Relaxed structures: ScZrIr4

In ScZrIr4, every Ir atom was replaced by Pd or Pt. Each began in the structure of ScZrIr4, and the atoms and the lattice relaxed within its symmetry.

ScZrPt4 (F-43m), held on the lattice of ScZrIr4, relaxed in PBEsol (Quantum ESPRESSO):
{"group": "F-43m", "cell": {"a": 7.334}, "sites": [["Pt", "16e", 0.1248, 0.1248, 0.6248], ["Sc", "4c", 0.25, 0.25, 0.25], ["Zr", "4a", 0, 0, 0]]}
